Relaxed structures: Ru2CoNi2Al3

Films of Ru2CoNi2Al3 with (11-20) faces were cut to different thicknesses. Each has the bulk's composition, and bare surfaces. Indices refer to the conventional cell of the ordered crystal (R3m). On the cubic axes of the simpler crystal in which Al and Co aren't told apart, (11-20) is of the type {110}. The in-plane lattice was held at the bulk's, and all atoms relaxed.

The (11-20) surface of Ru2CoNi2Al3 (R3m), 4.1 Å film, spin-polarized, relaxed in r2SCAN:
16
Lattice="7.145 -0.0079 0 -2.3709 6.735 0 0 0 15.0471" pbc="T T F"
Al 5.917 0.864 6.397
Al 1.199 4.204 6.399
Al -1.173 5.884 6.463
Ni 3.54 -0.003 6.619
Ru 1.227 1.678 6.566
Co 3.609 2.496 6.564
Ni 5.942 3.388 6.622
Ru 3.593 5.025 6.574
Ni 7.127 0.021 8.425
Ni 2.355 3.364 8.428
Ru 4.778 1.657 8.473
Ru 0.042 5.046 8.481
Co 2.424 5.864 8.483
Al 2.385 0.837 8.648
Al 0.012 2.516 8.584
Al 4.731 4.232 8.65

The (11-20) surface of Ru2CoNi2Al3 (R3m), 4.1 Å film, spin-polarized, relaxed in PBEsol:
16
Lattice="7.1189 0.0002 0 -2.3547 6.6888 0 0 0 15.0471" pbc="T T F"
Al 1.209 4.185 6.349
Al 5.884 0.863 6.365
Al -1.167 5.849 6.41
Ni 3.485 0.017 6.629
Ru 1.251 1.682 6.608
Co 3.606 2.48 6.622
Ni 5.927 3.37 6.648
Ru 3.599 4.966 6.578
Ni 7.104 0.026 8.399
Ni 2.307 3.362 8.418
Ru 0.074 5.026 8.44
Co 2.429 5.824 8.425
Ru 4.777 1.621 8.469
Al 0.011 2.504 8.637
Al 2.386 0.84 8.698
Al 4.707 4.208 8.682

The (11-20) surface of Ru2CoNi2Al3 (R3m), 6.1 Å film, spin-polarized, relaxed in r2SCAN:
24
Lattice="7.145 -0.0079 0 -2.3709 6.735 0 0 0 17.0942" pbc="T T F"
Al 5.919 0.873 6.43
Al 1.214 4.195 6.41
Ru 1.209 1.673 6.518
Co 3.588 2.525 6.508
Al -1.162 5.88 6.471
Ni 3.561 0.004 6.624
Ni -1.188 3.383 6.62
Ru 3.592 5.047 6.555
Ni 7.125 -0.007 8.547
Al 2.325 0.864 8.547
Ru 4.722 1.649 8.547
Al 0.018 2.489 8.547
Ni 2.364 3.366 8.547
Al 4.759 4.202 8.547
Ru 0.067 5.051 8.547
Co 2.43 5.856 8.547
Ni 3.561 0.004 10.471
Ni -1.188 3.383 10.474
Ru 3.592 5.047 10.539
Ru 1.209 1.673 10.576
Co 3.588 2.525 10.587
Al -1.162 5.88 10.623
Al 5.919 0.873 10.665
Al 1.214 4.195 10.684

The (11-20) surface of Ru2CoNi2Al3 (R3m), 6.1 Å film, spin-polarized, relaxed in PBEsol:
24
Lattice="7.1189 0.0002 0 -2.3547 6.6888 0 0 0 17.0942" pbc="T T F"
Al 5.881 0.876 6.385
Al 1.227 4.183 6.403
Ru 1.219 1.675 6.518
Al -1.151 5.848 6.465
Ni 3.544 0.009 6.635
Co 3.576 2.522 6.591
Ni -1.175 3.357 6.635
Ru 3.578 5.017 6.572
Ni 7.107 0.016 8.547
Al 2.326 0.85 8.547
Ru 4.711 1.615 8.547
Al 0.014 2.465 8.547
Ni 2.312 3.315 8.547
Al 4.727 4.179 8.547
Ru 0.082 5.02 8.547
Co 2.465 5.801 8.547
Ni 3.544 0.009 10.459
Co 3.576 2.522 10.503
Ni -1.175 3.357 10.459
Ru 3.578 5.017 10.523
Ru 1.219 1.675 10.576
Al -1.151 5.848 10.629
Al 5.881 0.876 10.709
Al 1.227 4.183 10.691

The (11-20) surface of Ru2CoNi2Al3 (R3m), 8.2 Å film, spin-polarized, relaxed in r2SCAN:
32
Lattice="7.145 -0.0079 0 -2.3709 6.735 0 0 0 19.1413" pbc="T T F"
Al 5.931 0.872 6.403
Al 1.214 4.186 6.39
Al -1.168 5.88 6.406
Ru 1.219 1.666 6.529
Co 3.582 2.536 6.474
Ni 3.564 0.002 6.631
Ni 5.948 3.377 6.605
Ru 3.592 5.043 6.568
Ru 4.735 1.657 8.529
Al 0.014 2.505 8.537
Ni 2.377 3.372 8.544
Ru 0.03 5.059 8.512
Co 2.417 5.878 8.536
Al 2.351 0.862 8.565
Al 4.762 4.194 8.564
Ni 4.768 6.718 8.552
Ni 3.562 0.004 10.597
Al 5.948 0.827 10.578
Ru 1.215 1.691 10.63
Co 3.603 2.511 10.605
Ni 5.954 3.351 10.589
Al 1.165 4.23 10.576
Ru 3.549 5.024 10.613
Al -1.171 5.872 10.604
Ni 7.134 0.01 12.536
Ni 2.379 3.369 12.51
Ru 4.777 1.676 12.573
Ru 0.033 5.034 12.612
Al 0.018 2.513 12.735
Al 4.746 4.24 12.738
Co 2.397 5.904 12.667
Al 2.4 0.818 12.751

The (11-20) surface of Ru2CoNi2Al3 (R3m), 8.2 Å film, spin-polarized, relaxed in PBEsol:
32
Lattice="7.1189 0.0002 0 -2.3547 6.6888 0 0 0 19.1413" pbc="T T F"
Al 5.884 0.883 6.383
Al 1.244 4.173 6.398
Al -1.147 5.851 6.403
Ru 1.23 1.669 6.545
Ni 3.541 0.015 6.635
Co 3.554 2.546 6.558
Ni 5.927 3.365 6.636
Ru 3.596 5.021 6.602
Ru 4.702 1.632 8.52
Ru 0.05 5.029 8.501
Co 2.439 5.823 8.533
Ni -2.348 6.686 8.541
Al 2.352 0.851 8.581
Al 0.008 2.484 8.559
Ni 2.352 3.322 8.564
Al 4.732 4.161 8.593
Al 5.909 0.816 10.549
Ru 1.227 1.684 10.64
Co 3.617 2.479 10.608
Ni -1.171 3.342 10.601
Al 1.174 4.196 10.56
Ru 3.524 4.977 10.621
Al -1.169 5.828 10.583
Ni 1.174 6.667 10.577
Ni 7.105 0.021 12.505
Ru 4.773 1.677 12.54
Ni 2.363 3.36 12.506
Ru 0.053 5.013 12.596
Co 2.377 5.89 12.584
Al 2.421 0.829 12.744
Al 0.03 2.506 12.738
Al 4.707 4.228 12.759

The (11-20) surface of Ru2CoNi2Al3 (R3m), 10.2 Å film, spin-polarized, relaxed in r2SCAN:
40
Lattice="7.145 -0.0079 0 -2.3709 6.735 0 0 0 21.1884" pbc="T T F"
Al 5.927 0.875 6.401
Al 1.214 4.184 6.385
Al -1.164 5.878 6.406
Ru 1.219 1.666 6.516
Co 3.584 2.531 6.481
Ni 3.564 -0.003 6.616
Ni 5.945 3.38 6.595
Ru 3.592 5.046 6.554
Al 2.354 0.855 8.542
Ru 4.731 1.656 8.541
Al 0.006 2.508 8.507
Ni 2.377 3.372 8.544
Al 4.767 4.198 8.545
Ru 0.035 5.056 8.522
Co 2.419 5.88 8.514
Ni 4.766 6.722 8.545
Ni 3.577 0.001 10.594
Al 5.953 0.829 10.594
Ru 1.191 1.695 10.594
Co 3.594 2.523 10.594
Ni -1.173 3.363 10.594
Al 1.191 4.221 10.594
Ru 3.554 5.033 10.594
Al -1.174 5.89 10.594
Al 2.354 0.855 12.646
Ru 4.731 1.656 12.648
Ni 2.377 3.372 12.644
Al 4.767 4.198 12.644
Ni 4.766 6.722 12.644
Al 0.006 2.508 12.681
Ru 0.035 5.056 12.666
Co 2.419 5.88 12.675
Ni 3.564 -0.003 14.573
Ni 5.945 3.38 14.594
Ru 3.592 5.046 14.634
Ru 1.219 1.666 14.673
Co 3.584 2.531 14.708
Al 5.927 0.875 14.787
Al 1.214 4.184 14.803
Al -1.164 5.878 14.782

The (11-20) surface of Ru2CoNi2Al3 (R3m), 10.2 Å film, spin-polarized, relaxed in PBEsol:
40
Lattice="7.1189 0.0002 0 -2.3547 6.6888 0 0 0 21.1884" pbc="T T F"
Al 5.88 0.888 6.387
Al 1.239 4.172 6.408
Al -1.148 5.848 6.418
Ru 1.232 1.663 6.537
Ni 3.537 0.015 6.625
Co 3.561 2.541 6.569
Ni 5.922 3.373 6.627
Ru 3.591 5.023 6.593
Ru 4.712 1.638 8.54
Al 0.004 2.487 8.527
Ru 0.053 5.025 8.524
Co 2.429 5.832 8.514
Ni 0 0.001 8.552
Al 2.364 0.845 8.565
Ni 2.35 3.33 8.572
Al 4.732 4.169 8.58
Al 5.91 0.815 10.594
Ru 1.203 1.687 10.594
Co 3.608 2.493 10.594
Ni -1.15 3.34 10.594
Al 1.206 4.198 10.594
Ru 3.533 4.995 10.594
Al -1.169 5.846 10.594
Ni 1.201 6.675 10.594
Ni 0 0.001 12.636
Al 2.364 0.845 12.624
Ru 4.712 1.638 12.648
Ni 2.35 3.33 12.617
Al 4.732 4.169 12.608
Al 0.004 2.487 12.662
Ru 0.053 5.025 12.664
Co 2.429 5.832 12.674
Ni 3.537 0.015 14.563
Co 3.561 2.541 14.619
Ni 5.922 3.373 14.561
Ru 3.591 5.023 14.596
Ru 1.232 1.663 14.652
Al 5.88 0.888 14.802
Al 1.239 4.172 14.781
Al -1.148 5.848 14.77
